Relaxed structures from a DFT study of interstitial W in MoS2 (P63/mmc)

They can include metastable forms and reference structures, such as a clean host or a free molecule. Learned potentials proposed many of the starting structures, and made any amorphous part.

A periodic cell (Mo18S36W, charge +2, atomic moments summing to 1.8 μB), relaxed in r2SCAN+rVV10:
55
Lattice="9.5196 0 0 4.7598 8.2442 0 0 0 12.4361" pbc="T T T"
S 6.363 3.657 1.539
S 4.767 6.421 1.538
S 7.96 6.421 1.531
S 4.774 0.926 1.574
S 7.954 0.923 1.581
S 1.611 0.975 1.599
S 3.143 3.642 1.578
S 9.594 3.643 1.593
S 11.128 6.41 1.573
Mo 6.362 1.835 3.119
Mo 4.785 4.586 3.082
Mo 7.935 4.586 3.08
Mo 6.36 7.311 3.083
Mo 9.533 7.327 3.112
Mo 12.709 7.33 3.119
Mo 3.209 1.835 3.166
Mo 9.514 1.82 3.17
Mo 11.133 4.599 3.168
S 4.797 6.408 4.649
S 7.936 6.405 4.645
S 1.61 0.888 4.681
S 4.795 0.906 4.687
S 7.933 0.91 4.697
S 3.224 3.686 4.686
S 6.369 3.688 4.65
S 9.513 3.687 4.679
S 11.123 6.438 4.687
S 3.224 1.8 7.706
S 6.364 1.794 7.693
S 9.545 1.783 7.697
S 7.991 4.545 7.703
S 11.16 4.545 7.708
S 4.827 4.554 7.701
S 6.403 7.29 7.701
S 9.569 7.295 7.702
S 12.727 7.268 7.694
Mo 1.64 0.867 9.24
Mo 7.931 0.854 9.238
Mo 3.254 3.645 9.245
Mo 9.565 3.636 9.245
Mo 4.805 0.865 9.26
Mo 6.406 3.63 9.261
Mo 4.816 6.384 9.261
Mo 7.989 6.379 9.261
Mo 11.138 6.389 9.259
S 9.521 1.758 10.722
S 3.246 1.83 10.843
S 6.383 1.784 10.807
S 7.981 4.542 10.821
S 4.83 4.553 10.81
S 11.211 4.561 10.836
S 6.396 7.29 10.819
S 9.56 7.288 10.827
S 12.727 7.288 10.806
W 10.902 2.618 12.299

A periodic cell (Mo18S36W, charge +1, atomic moments summing to 0.8 μB), relaxed in r2SCAN+rVV10:
55
Lattice="9.5196 0 0 4.7598 8.2442 0 0 0 12.4361" pbc="T T T"
W 4.725 4.509 0.408
S 1.58 0.913 1.639
S 4.754 0.949 1.644
S 7.926 0.923 1.63
S 7.935 6.424 1.641
S 11.105 6.42 1.647
S 3.097 3.667 1.697
S 6.362 3.706 1.707
S 9.507 3.693 1.654
S 4.766 6.37 1.687
Mo 3.147 1.824 3.211
Mo 6.35 1.828 3.204
Mo 9.505 1.837 3.184
Mo 7.94 4.614 3.229
Mo 11.068 4.603 3.236
Mo 6.358 7.33 3.203
Mo 9.514 7.347 3.184
Mo 12.668 7.341 3.202
Mo 4.745 4.568 3.341
S 1.56 0.923 4.753
S 4.754 0.927 4.755
S 7.941 0.928 4.752
S 3.122 3.651 4.805
S 6.379 3.653 4.799
S 9.504 3.655 4.772
S 11.09 6.447 4.767
S 4.753 6.456 4.781
S 7.949 6.45 4.769
S 4.779 4.606 7.624
S 3.183 1.824 7.657
S 6.368 1.816 7.651
S 9.535 1.85 7.689
S 7.984 4.613 7.651
S 11.096 4.609 7.659
S 9.536 7.348 7.686
S 6.392 7.372 7.656
S 12.681 7.368 7.656
Mo 1.61 0.94 9.239
Mo 4.779 0.944 9.229
Mo 7.947 0.937 9.237
Mo 3.164 3.67 9.161
Mo 6.407 3.664 9.152
Mo 9.54 3.689 9.236
Mo 7.951 6.432 9.232
Mo 11.129 6.433 9.232
Mo 4.781 6.486 9.16
S 4.794 4.614 10.589
S 9.532 1.85 10.796
S 3.196 1.875 10.777
S 6.358 1.872 10.776
S 7.93 4.586 10.772
S 11.144 4.591 10.776
S 6.348 7.341 10.775
S 9.535 7.348 10.789
S 12.722 7.34 10.779

A periodic cell (Mo38S76W, charge -2, atomic moments summing to 1.7 μB), relaxed in r2SCAN+rVV10:
115
Lattice="-11.1062 -8.2442 0 1.5866 -13.7404 0 -3.1732 -5.4962 12.4361" pbc="T T T"
W -7.939 -6.467 0.452
S -8.062 -21.106 1.584
S -9.506 -18.329 1.644
S -6.336 -18.304 1.614
S -7.93 -15.587 1.628
S -4.756 -15.587 1.632
S -1.59 -15.573 1.619
S -9.515 -12.814 1.609
S -6.345 -12.818 1.611
S -3.172 -12.823 1.611
S -0.006 -12.815 1.637
S -11.115 -10.079 1.626
S -4.751 -10.072 1.623
S -1.578 -10.073 1.623
S -7.929 -10.049 1.634
S -6.248 -7.336 1.619
S -3.166 -7.318 1.64
S 0.01 -7.331 1.616
S -4.768 -4.589 1.644
S -1.593 -4.582 1.617
Mo -9.551 -20.14 3.234
Mo -7.947 -17.395 3.223
Mo -4.734 -17.397 3.225
Mo -0.009 -14.656 3.18
Mo -9.512 -14.645 3.171
Mo -6.345 -14.649 3.172
Mo -3.177 -14.649 3.175
Mo -11.111 -11.91 3.171
Mo -7.931 -11.899 3.168
Mo -4.753 -11.905 3.171
Mo -1.596 -11.909 3.18
Mo -9.539 -9.171 3.204
Mo -6.325 -9.171 3.207
Mo -3.162 -9.16 3.181
Mo 0.006 -9.156 3.181
Mo -4.722 -6.392 3.239
Mo -1.571 -6.413 3.18
Mo -3.173 -3.662 3.181
Mo -6.347 -20.161 3.306
S -11.091 -15.566 4.728
S -1.595 -15.57 4.73
S -7.93 -15.542 4.742
S -4.762 -15.542 4.745
S -9.515 -12.815 4.72
S -6.346 -12.814 4.719
S -3.18 -12.824 4.73
S -11.128 -10.088 4.74
S -7.932 -10.084 4.742
S -4.736 -10.088 4.744
S -1.58 -10.077 4.732
S -1.583 -4.58 4.729
S -7.958 -21.08 4.777
S -9.538 -18.303 4.769
S -6.345 -18.298 4.777
S -3.147 -18.3 4.774
S -0.033 -12.835 4.754
S -6.318 -7.34 4.78
S -3.133 -7.342 4.755
S -11.147 -22.859 7.7
S -1.639 -17.386 7.702
S -12.704 -14.709 7.701
S -9.502 -14.711 7.696
S -11.105 -11.906 7.651
S -7.875 -11.89 7.696
S -9.474 -9.12 7.698
S -9.519 -20.143 7.764
S -6.334 -20.139 7.772
S -11.106 -17.425 7.766
S -7.927 -17.417 7.773
S -4.772 -17.399 7.772
S -6.336 -14.659 7.763
S -3.188 -14.641 7.765
S -4.744 -11.9 7.773
S -1.595 -11.896 7.774
S -6.326 -9.151 7.766
S -3.174 -9.172 7.775
S -4.764 -6.414 7.766
Mo -9.518 -23.766 9.182
Mo -12.729 -12.846 9.185
Mo -9.476 -12.847 9.178
Mo -11.109 -21.069 9.308
Mo -7.924 -21.067 9.306
Mo -12.693 -18.318 9.334
Mo -9.517 -18.322 9.327
Mo -6.343 -18.32 9.336
Mo -3.175 -18.313 9.309
Mo -11.102 -15.565 9.281
Mo -7.934 -15.574 9.307
Mo -4.759 -15.571 9.327
Mo -1.582 -15.573 9.283
Mo -6.342 -12.819 9.306
Mo -3.171 -12.821 9.333
Mo -7.936 -10.078 9.282
Mo -4.757 -10.076 9.334
Mo -6.345 -7.325 9.329
Mo -3.168 -7.332 9.31
S -11.098 -11.901 10.679
S -11.071 -22.931 10.824
S -7.966 -22.927 10.823
S -1.543 -17.416 10.822
S -12.678 -14.61 10.824
S -9.528 -14.606 10.822
S -7.975 -11.922 10.821
S -12.682 -20.157 10.887
S -9.518 -20.164 10.875
S -6.351 -20.16 10.886
S -11.101 -17.377 10.873
S -7.936 -17.392 10.884
S -4.748 -17.402 10.888
S -3.152 -14.667 10.874
S -6.354 -14.648 10.874
S -4.769 -11.912 10.887
S -6.369 -9.17 10.874
S -3.171 -9.148 10.889
S -4.748 -6.404 10.875

A periodic cell (Mo38S76W, charge +2, atomic moments summing to 1.8 μB), relaxed in r2SCAN+rVV10:
115
Lattice="-11.1062 -8.2442 0 1.5866 -13.7404 0 -3.1732 -5.4962 12.4361" pbc="T T T"
W -11.106 -8.245 0.004
S -7.95 -21.123 1.645
S -9.511 -18.331 1.593
S -6.338 -18.311 1.575
S -7.927 -15.576 1.575
S -4.751 -15.56 1.572
S -1.569 -15.562 1.591
S -9.511 -12.828 1.584
S -6.355 -12.817 1.579
S -3.186 -12.815 1.574
S 0.019 -12.826 1.631
S -7.94 -10.068 1.613
S -4.769 -10.067 1.578
S -1.592 -10.063 1.573
S -11.06 -10.029 1.648
S -6.338 -7.326 1.582
S -3.172 -7.323 1.568
S 0.006 -7.333 1.571
S -4.749 -4.571 1.572
S -1.583 -4.58 1.573
Mo -6.328 -20.134 3.133
Mo -7.926 -17.403 3.138
Mo -4.752 -17.395 3.125
Mo -9.514 -14.66 3.129
Mo -6.342 -14.653 3.129
Mo -3.167 -14.647 3.134
Mo -11.107 -11.926 3.135
Mo -4.764 -11.902 3.131
Mo -1.609 -11.89 3.131
Mo -6.343 -9.157 3.149
Mo -3.174 -9.152 3.127
Mo 0.002 -9.161 3.135
Mo -4.753 -6.406 3.127
Mo -1.585 -6.412 3.123
Mo -3.166 -3.659 3.135
Mo -9.517 -20.129 3.196
Mo -0.013 -14.66 3.194
Mo -7.929 -11.907 3.151
Mo -9.477 -9.179 3.248
S -7.906 -21.039 4.737
S -9.516 -18.292 4.716
S -6.33 -18.31 4.689
S -3.169 -18.316 4.684
S -11.106 -15.57 4.683
S -7.926 -15.568 4.688
S -4.756 -15.566 4.684
S -1.603 -15.578 4.712
S -9.523 -12.838 4.695
S -6.338 -12.83 4.693
S -3.18 -12.812 4.69
S -0.025 -12.804 4.719
S -11.113 -10.104 4.737
S -7.886 -10.099 4.746
S -4.749 -10.072 4.692
S -1.594 -10.067 4.689
S -6.335 -7.311 4.692
S -3.169 -7.322 4.682
S -1.584 -4.59 4.689
S -4.805 -17.381 7.698
S -1.577 -17.376 7.707
S -12.665 -14.677 7.724
S -3.168 -14.642 7.75
S -11.086 -11.902 7.732
S -3.174 -9.188 7.729
S -4.784 -6.441 7.707
S -11.107 -22.89 7.756
S -9.521 -20.158 7.762
S -6.355 -20.169 7.753
S -11.096 -17.414 7.756
S -7.942 -17.409 7.753
S -9.51 -14.669 7.754
S -6.352 -14.65 7.751
S -7.934 -11.915 7.761
S -4.764 -11.912 7.757
S -1.584 -11.91 7.762
S -9.521 -9.164 7.761
S -6.361 -9.17 7.756
Mo -3.213 -18.301 9.196
Mo -12.677 -12.82 9.25
Mo -3.173 -7.352 9.248
Mo -9.525 -23.821 9.309
Mo -11.106 -21.068 9.322
Mo -7.937 -21.074 9.318
Mo -12.693 -18.319 9.31
Mo -9.517 -18.329 9.318
Mo -6.347 -18.323 9.295
Mo -11.081 -15.591 9.313
Mo -7.926 -15.578 9.314
Mo -4.761 -15.573 9.293
Mo -1.583 -15.554 9.309
Mo -9.523 -12.833 9.31
Mo -6.348 -12.827 9.316
Mo -3.176 -12.82 9.315
Mo -7.939 -10.085 9.319
Mo -4.764 -10.077 9.307
Mo -6.362 -7.346 9.311
S -1.629 -17.452 10.796
S -4.75 -17.412 10.831
S -12.71 -14.653 10.813
S -4.74 -6.357 10.798
S -11.107 -22.901 10.871
S -7.941 -22.909 10.873
S -9.518 -20.157 10.877
S -6.352 -20.155 10.863
S -12.696 -20.147 10.873
S -11.098 -17.417 10.872
S -7.921 -17.413 10.867
S -9.505 -14.665 10.87
S -6.336 -14.664 10.865
S -3.179 -14.653 10.86
S -11.121 -11.919 10.853
S -7.94 -11.92 10.872
S -4.764 -11.905 10.87
S -6.352 -9.17 10.87
S -3.179 -9.149 10.852

A periodic cell (Mo38S76W, atomic moments summing to 1.6 μB), relaxed in r2SCAN+rVV10:
115
Lattice="-11.1062 -8.2442 0 1.5866 -13.7404 0 -3.1732 -5.4962 12.4361" pbc="T T T"
W -7.932 -6.412 0.417
S -9.503 -18.33 1.625
S -7.935 -15.578 1.603
S -4.757 -15.578 1.602
S -1.588 -15.576 1.588
S -9.52 -12.819 1.586
S -6.349 -12.824 1.589
S -3.174 -12.825 1.581
S 0.003 -12.819 1.602
S -11.103 -10.078 1.602
S -7.934 -10.057 1.624
S -4.767 -10.077 1.602
S -1.585 -10.076 1.589
S -3.176 -7.326 1.602
S 0.006 -7.334 1.587
S -4.779 -4.592 1.624
S -1.593 -4.585 1.586
S -7.952 -21.079 1.665
S -6.347 -18.3 1.667
S -6.332 -7.338 1.671
Mo -3.173 -14.652 3.144
Mo -0.006 -14.659 3.149
Mo -9.52 -14.65 3.145
Mo -11.114 -11.914 3.144
Mo -7.935 -11.907 3.149
Mo -4.755 -11.912 3.144
Mo -1.593 -11.912 3.144
Mo 0.002 -9.162 3.15
Mo -1.581 -6.419 3.144
Mo -3.176 -3.668 3.148
Mo -9.548 -20.148 3.198
Mo -7.951 -17.384 3.199
Mo -4.744 -17.383 3.198
Mo -6.346 -14.652 3.15
Mo -9.532 -9.186 3.197
Mo -6.337 -9.187 3.198
Mo -3.169 -9.165 3.15
Mo -4.733 -6.411 3.198
Mo -6.347 -20.152 3.338
S -9.543 -18.308 4.743
S -3.152 -18.31 4.74
S -11.102 -15.571 4.698
S -1.592 -15.574 4.698
S -7.937 -15.534 4.721
S -4.755 -15.535 4.722
S -9.524 -12.823 4.698
S -6.344 -12.821 4.699
S -3.174 -12.825 4.7
S -0.036 -12.838 4.721
S -11.139 -10.099 4.719
S -7.935 -10.102 4.74
S -4.73 -10.101 4.722
S -1.585 -10.081 4.701
S -3.139 -7.346 4.72
S -1.589 -4.588 4.697
S -7.98 -21.094 4.779
S -6.347 -18.267 4.781
S -6.301 -7.356 4.781
S -11.107 -11.91 7.622
S -11.144 -22.861 7.674
S -9.521 -20.14 7.735
S -6.338 -20.141 7.741
S -11.11 -17.424 7.734
S -7.93 -17.417 7.743
S -4.772 -17.402 7.743
S -1.638 -17.391 7.674
S -9.505 -14.709 7.672
S -6.337 -14.662 7.734
S -3.188 -14.644 7.734
S -7.879 -11.897 7.673
S -4.746 -11.906 7.742
S -1.596 -11.897 7.742
S -6.329 -9.154 7.736
S -3.178 -9.174 7.743
S -9.482 -9.124 7.675
S -1.603 -6.464 7.674
S -4.769 -6.417 7.736
Mo -9.52 -23.772 9.16
Mo -12.732 -12.847 9.161
Mo -9.48 -12.847 9.158
Mo -11.11 -21.064 9.28
Mo -7.93 -21.066 9.279
Mo -12.695 -18.319 9.303
Mo -9.52 -18.318 9.299
Mo -6.347 -18.32 9.305
Mo -3.177 -18.318 9.281
Mo -11.107 -15.569 9.253
Mo -7.932 -15.576 9.279
Mo -4.758 -15.573 9.298
Mo -1.584 -15.573 9.254
Mo -6.341 -12.823 9.28
Mo -3.17 -12.823 9.302
Mo -7.935 -10.079 9.254
Mo -4.76 -10.079 9.303
Mo -6.348 -7.329 9.298
Mo -3.175 -7.333 9.28
S -11.105 -11.909 10.611
S -11.079 -22.925 10.795
S -7.962 -22.926 10.794
S -9.52 -20.159 10.845
S -11.106 -17.38 10.844
S -1.551 -17.416 10.796
S -6.352 -14.652 10.845
S -3.153 -14.669 10.843
S -12.686 -14.621 10.795
S -9.527 -14.619 10.794
S -7.968 -11.922 10.794
S -6.368 -9.172 10.844
S -4.754 -6.409 10.846
S -12.685 -20.156 10.856
S -6.353 -20.16 10.854
S -7.937 -17.395 10.856
S -4.751 -17.405 10.856
S -4.767 -11.915 10.856
S -3.175 -9.152 10.857

A periodic cell (Mo38S76W, charge -2, atomic moments summing to 1.6 μB), relaxed in r2SCAN+rVV10:
115
Lattice="-11.1062 -8.2442 0 1.5866 -13.7404 0 -3.1732 -5.4962 12.4361" pbc="T T T"
W -7.939 -6.467 0.452
S -8.062 -21.106 1.584
S -9.506 -18.329 1.644
S -6.336 -18.304 1.614
S -7.93 -15.587 1.628
S -4.756 -15.587 1.632
S -1.59 -15.573 1.619
S -9.515 -12.814 1.609
S -6.345 -12.818 1.611
S -3.172 -12.823 1.611
S -0.006 -12.815 1.637
S -11.115 -10.079 1.626
S -4.751 -10.072 1.623
S -1.578 -10.073 1.623
S -7.929 -10.049 1.634
S -6.248 -7.336 1.619
S -3.166 -7.318 1.64
S 0.01 -7.331 1.616
S -4.768 -4.589 1.644
S -1.593 -4.582 1.617
Mo -9.551 -20.14 3.234
Mo -7.947 -17.395 3.223
Mo -4.734 -17.397 3.225
Mo -0.009 -14.656 3.18
Mo -9.512 -14.645 3.171
Mo -6.345 -14.649 3.172
Mo -3.177 -14.649 3.175
Mo -11.111 -11.91 3.171
Mo -7.931 -11.899 3.168
Mo -4.753 -11.905 3.171
Mo -1.596 -11.909 3.18
Mo -9.539 -9.171 3.204
Mo -6.325 -9.171 3.207
Mo -3.162 -9.16 3.181
Mo 0.006 -9.156 3.181
Mo -4.722 -6.392 3.239
Mo -1.571 -6.413 3.18
Mo -3.173 -3.662 3.181
Mo -6.347 -20.161 3.306
S -11.091 -15.566 4.728
S -1.595 -15.57 4.73
S -7.93 -15.542 4.742
S -4.762 -15.542 4.745
S -9.515 -12.815 4.72
S -6.346 -12.814 4.719
S -3.18 -12.824 4.73
S -11.128 -10.088 4.74
S -7.932 -10.084 4.742
S -4.736 -10.088 4.744
S -1.58 -10.077 4.732
S -1.583 -4.58 4.729
S -7.958 -21.08 4.777
S -9.538 -18.303 4.769
S -6.345 -18.298 4.777
S -3.147 -18.3 4.774
S -0.033 -12.835 4.754
S -6.318 -7.34 4.78
S -3.133 -7.342 4.755
S -11.147 -22.859 7.7
S -1.639 -17.386 7.702
S -12.704 -14.709 7.701
S -9.502 -14.711 7.696
S -11.105 -11.906 7.651
S -7.875 -11.89 7.696
S -9.474 -9.12 7.698
S -9.519 -20.143 7.764
S -6.334 -20.139 7.772
S -11.106 -17.425 7.766
S -7.927 -17.417 7.773
S -4.772 -17.399 7.772
S -6.336 -14.659 7.763
S -3.188 -14.641 7.765
S -4.744 -11.9 7.773
S -1.595 -11.896 7.774
S -6.326 -9.151 7.766
S -3.174 -9.172 7.775
S -4.764 -6.414 7.766
Mo -9.518 -23.766 9.182
Mo -12.729 -12.846 9.185
Mo -9.476 -12.847 9.178
Mo -11.109 -21.069 9.308
Mo -7.924 -21.067 9.306
Mo -12.693 -18.318 9.334
Mo -9.517 -18.322 9.327
Mo -6.343 -18.32 9.336
Mo -3.175 -18.313 9.309
Mo -11.102 -15.565 9.281
Mo -7.934 -15.574 9.307
Mo -4.759 -15.571 9.327
Mo -1.582 -15.573 9.283
Mo -6.342 -12.819 9.306
Mo -3.171 -12.821 9.333
Mo -7.936 -10.078 9.282
Mo -4.757 -10.076 9.334
Mo -6.345 -7.325 9.329
Mo -3.168 -7.332 9.31
S -11.098 -11.901 10.679
S -11.071 -22.931 10.824
S -7.966 -22.927 10.823
S -1.543 -17.416 10.822
S -12.678 -14.61 10.824
S -9.528 -14.606 10.822
S -7.975 -11.922 10.821
S -12.682 -20.157 10.887
S -9.518 -20.164 10.875
S -6.351 -20.16 10.886
S -11.101 -17.377 10.873
S -7.936 -17.392 10.884
S -4.748 -17.402 10.888
S -3.152 -14.667 10.874
S -6.354 -14.648 10.874
S -4.769 -11.912 10.887
S -6.369 -9.17 10.874
S -3.171 -9.148 10.889
S -4.748 -6.404 10.875

A periodic cell (Mo38S76W, charge -4), relaxed in r2SCAN+rVV10:
115
Lattice="-11.1062 -8.2442 0 1.5866 -13.7404 0 -3.1732 -5.4962 12.4361" pbc="T T T"
W -7.93 -6.41 0.494
S -8.017 -21.117 1.576
S -6.347 -18.216 1.575
S -6.255 -7.381 1.57
S -9.503 -18.329 1.666
S -7.936 -15.585 1.682
S -4.754 -15.586 1.682
S -1.589 -15.574 1.66
S -9.515 -12.817 1.658
S -6.345 -12.82 1.661
S -3.172 -12.823 1.654
S 0.01 -12.812 1.68
S -11.091 -10.073 1.68
S -7.931 -10.058 1.665
S -4.773 -10.072 1.681
S -1.582 -10.076 1.661
S -3.182 -7.317 1.682
S 0.006 -7.333 1.658
S -4.776 -4.589 1.665
S -1.593 -4.582 1.658
Mo -6.345 -14.65 3.218
Mo -0.003 -14.658 3.216
Mo -9.518 -14.649 3.219
Mo -3.171 -14.648 3.22
Mo -11.111 -11.912 3.218
Mo -7.93 -11.904 3.218
Mo -4.752 -11.911 3.221
Mo -1.591 -11.91 3.22
Mo -3.168 -9.163 3.219
Mo 0.004 -9.162 3.218
Mo -1.579 -6.416 3.219
Mo -3.176 -3.666 3.217
Mo -9.532 -20.121 3.27
Mo -6.346 -20.148 3.285
Mo -7.964 -17.407 3.272
Mo -4.727 -17.407 3.274
Mo -9.498 -9.185 3.271
Mo -6.365 -9.187 3.271
Mo -4.746 -6.381 3.272
S -7.933 -21.067 4.798
S -9.543 -18.306 4.812
S -6.345 -18.317 4.803
S -3.148 -18.307 4.811
S -11.1 -15.572 4.768
S -1.59 -15.573 4.767
S -7.929 -15.549 4.786
S -4.76 -15.549 4.787
S -9.519 -12.82 4.768
S -6.343 -12.82 4.771
S -3.172 -12.823 4.776
S -0.017 -12.835 4.785
S -11.126 -10.084 4.783
S -7.932 -10.104 4.809
S -4.738 -10.084 4.787
S -1.582 -10.078 4.771
S -6.346 -7.327 4.8
S -3.155 -7.341 4.786
S -1.589 -4.584 4.767
S -11.151 -22.859 7.728
S -1.643 -17.381 7.728
S -12.704 -14.713 7.728
S -9.506 -14.716 7.726
S -11.105 -11.907 7.682
S -7.874 -11.889 7.727
S -9.472 -9.118 7.727
S -9.518 -20.144 7.797
S -6.334 -20.139 7.804
S -11.109 -17.425 7.801
S -7.928 -17.419 7.806
S -4.775 -17.399 7.806
S -6.34 -14.658 7.799
S -3.19 -14.641 7.8
S -4.745 -11.901 7.808
S -1.597 -11.896 7.808
S -3.175 -9.172 7.809
S -6.325 -9.148 7.799
S -4.766 -6.413 7.797
Mo -9.518 -23.761 9.206
Mo -9.472 -12.85 9.205
Mo -12.738 -12.849 9.205
Mo -11.112 -21.071 9.34
Mo -7.922 -21.069 9.339
Mo -3.171 -18.311 9.339
Mo -11.105 -15.563 9.315
Mo -7.939 -15.574 9.339
Mo -1.58 -15.573 9.317
Mo -6.346 -12.816 9.341
Mo -7.937 -10.078 9.315
Mo -3.166 -7.329 9.34
Mo -12.695 -18.319 9.37
Mo -9.519 -18.321 9.362
Mo -6.346 -18.322 9.37
Mo -4.763 -15.569 9.363
Mo -3.172 -12.821 9.369
Mo -4.757 -10.075 9.369
Mo -6.346 -7.322 9.362
S -11.105 -11.906 10.729
S -11.066 -22.936 10.857
S -7.97 -22.936 10.856
S -12.682 -20.159 10.923
S -9.518 -20.167 10.909
S -6.351 -20.161 10.924
S -11.103 -17.378 10.909
S -7.938 -17.393 10.92
S -4.748 -17.403 10.919
S -1.536 -17.418 10.857
S -3.152 -14.668 10.91
S -12.679 -14.602 10.857
S -9.531 -14.602 10.857
S -6.36 -14.646 10.911
S -7.985 -11.921 10.857
S -4.772 -11.91 10.924
S -6.369 -9.168 10.909
S -3.17 -9.145 10.924
S -4.746 -6.402 10.91

A periodic cell (Mo38S76W, charge -3, atomic moments summing to 0.8 μB), relaxed in r2SCAN+rVV10:
115
Lattice="-11.1062 -8.2442 0 1.5866 -13.7404 0 -3.1732 -5.4962 12.4361" pbc="T T T"
W -7.919 -6.406 0.481
S -7.998 -21.101 1.591
S -6.343 -18.254 1.63
S -1.587 -15.575 1.644
S -9.515 -12.814 1.643
S -6.346 -12.817 1.647
S -3.171 -12.821 1.637
S -1.58 -10.076 1.647
S -6.274 -7.36 1.613
S 0.011 -7.333 1.643
S -1.593 -4.582 1.642
S -9.495 -18.331 1.663
S -7.934 -15.584 1.666
S -4.756 -15.577 1.659
S 0.01 -12.815 1.662
S -11.091 -10.071 1.664
S -7.93 -10.05 1.662
S -4.774 -10.07 1.667
S -3.172 -7.324 1.659
S -4.783 -4.593 1.666
Mo -0.003 -14.658 3.202
Mo -9.516 -14.647 3.203
Mo -6.343 -14.648 3.205
Mo -3.172 -14.648 3.201
Mo -11.112 -11.912 3.202
Mo -7.931 -11.901 3.203
Mo -4.75 -11.909 3.205
Mo -1.589 -11.911 3.203
Mo -3.165 -9.162 3.206
Mo 0.008 -9.163 3.204
Mo -1.578 -6.418 3.201
Mo -3.178 -3.668 3.201
Mo -9.535 -20.135 3.255
Mo -6.343 -20.146 3.324
Mo -7.958 -17.396 3.264
Mo -4.74 -17.386 3.254
Mo -9.508 -9.182 3.259
Mo -6.355 -9.185 3.266
Mo -4.733 -6.405 3.252
S -7.949 -21.076 4.801
S -9.543 -18.309 4.8
S -6.344 -18.293 4.807
S -3.153 -18.311 4.79
S -11.098 -15.571 4.753
S -1.591 -15.575 4.751
S -7.93 -15.538 4.776
S -4.757 -15.538 4.775
S -9.521 -12.818 4.753
S -6.343 -12.816 4.756
S -3.17 -12.824 4.758
S -0.023 -12.838 4.773
S -11.131 -10.088 4.771
S -7.935 -10.103 4.798
S -4.732 -10.09 4.778
S -1.579 -10.08 4.756
S -6.326 -7.337 4.804
S -3.143 -7.345 4.774
S -1.59 -4.585 4.752
S -11.149 -22.859 7.724
S -1.64 -17.385 7.725
S -12.704 -14.712 7.725
S -9.506 -14.714 7.723
S -11.105 -11.909 7.676
S -7.875 -11.892 7.724
S -9.472 -9.12 7.723
S -9.518 -20.143 7.793
S -6.334 -20.14 7.8
S -11.108 -17.424 7.795
S -7.927 -17.419 7.801
S -4.772 -17.4 7.801
S -6.338 -14.659 7.794
S -3.188 -14.643 7.795
S -4.744 -11.904 7.803
S -1.596 -11.897 7.802
S -6.325 -9.152 7.795
S -3.175 -9.174 7.804
S -4.765 -6.415 7.793
Mo -9.518 -23.765 9.203
Mo -12.734 -12.848 9.206
Mo -9.475 -12.849 9.204
Mo -11.111 -21.07 9.336
Mo -7.924 -21.07 9.334
Mo -3.171 -18.313 9.335
Mo -11.105 -15.564 9.311
Mo -7.937 -15.576 9.335
Mo -1.578 -15.575 9.311
Mo -6.344 -12.817 9.337
Mo -7.937 -10.08 9.311
Mo -3.166 -7.331 9.337
Mo -12.694 -18.319 9.364
Mo -9.518 -18.32 9.357
Mo -6.345 -18.32 9.364
Mo -4.76 -15.571 9.357
Mo -3.17 -12.822 9.364
Mo -4.757 -10.079 9.364
Mo -6.346 -7.326 9.357
S -11.104 -11.903 10.71
S -11.067 -22.934 10.852
S -7.969 -22.935 10.852
S -12.681 -20.159 10.918
S -9.518 -20.166 10.903
S -6.351 -20.161 10.916
S -11.103 -17.378 10.904
S -7.937 -17.394 10.915
S -4.747 -17.404 10.914
S -1.539 -17.419 10.853
S -3.15 -14.67 10.904
S -12.68 -14.607 10.853
S -9.529 -14.607 10.852
S -6.357 -14.649 10.904
S -7.981 -11.923 10.854
S -4.769 -11.913 10.918
S -6.368 -9.171 10.904
S -3.171 -9.147 10.918
S -4.747 -6.405 10.905
